Crystal record: Ga8Te5Se2S (Pm)

This crystal was modelled from Ga8Te5Se3 (Pm; itself made from GaTe by substitution) by rearranging the Se and Te atoms into a pattern of space group Pm, then replacing 33.3% of the Se by S in an ordered pattern.

Method
The geometry is from r2SCAN+D3(BJ) (VASP, 450 eV cutoff) under symmetry constraints. Single-point runs followed with G0W0@r2SCAN (VASP).

Computing times, on virtual CPUs of a shared AMD EPYC server
Method | k-points | One run
r2SCAN+D3(BJ) (VASP) | 4×7×2 | not given
r2SCAN+D3(BJ) (GPAW) | 4×7×2 | 3.9 min on 8 CPUs
HSE06+D3(BJ) (VASP) | 2×4×1 | not given
PBEsol0 (VASP) | 2×4×1 | not given
G0W0@r2SCAN (VASP) | 2×4×1 | not given
evGW@r2SCAN (VASP) | 2×3×1 | not given
One run is the wall time to compute the 16-atom cell from scratch, at fixed geometry with those k-points, plus any analysis of its bands, orbitals and charges, which differs between methods.

The G0W0@r2SCAN gap is rough, as its basis and k-mesh aren't fully converged. Spin-orbit coupling is left out of the properties listed below, though the crystal holds Te. The formation energy's elemental references include the S8 molecule.

Structure
The crystal is monoclinic, Pm (No. 6), with a = 6.787 Å, b = 3.940 Å, c = 16.736 Å, β = 90.9°. Its sites are Ga 1a (0.851, 0, 0.8231), 1b (0.662, 1/2, 0.3192), 1b (0.660, 1/2, 0.1743), 1a (0.832, 0, 0.6778), 1b (0.345, 1/2, 0.8230), 1a (0.156, 0, 0.3196), 1a (0.143, 0, 0.1751), 1b (0.359, 1/2, 0.6781); S 1b (0.675, 1/2, 0.6215); Te 1b (0.314, 1/2, 0.0967), 1a (0.177, 0, 0.6010), 1b (0.687, 1/2, 0.9034), 1a (0.826, 0, 0.3999), 1b (0.329, 1/2, 0.3967); Se 1a (0.817, 0, 0.1089), 1a (0.182, 0, 0.8858).

Stability
At 0 K, the machine-learned potential PET-OMAD-S+D3(BJ) finds no imaginary vibration in a supercell of 64 atoms.

Properties
Property | Method and value
Band gap (eV) | r2SCAN+D3(BJ) gives 0.81, G0W0@r2SCAN gives 1.39
Formation energy (eV/atom) | r2SCAN+D3(BJ) gives −0.505
Volume per atom (Å³) | r2SCAN+D3(BJ) gives 27.97
Harmonic-mean electron mass (m_e) | r2SCAN+D3(BJ) gives 0.283

In r2SCAN+D3(BJ) the gap is direct. evGW@r2SCAN tends to overestimate gaps. The self-consistent evGW@r2SCAN in the program VASP gives a band gap of 1.48 eV. Rev-vdW-DF2 in the program VASP disagrees on the band gap, giving 0.38 eV. The machine-learned potential PET-OMAD-S+D3(BJ) disagrees on the formation energy, giving −0.355 eV/atom.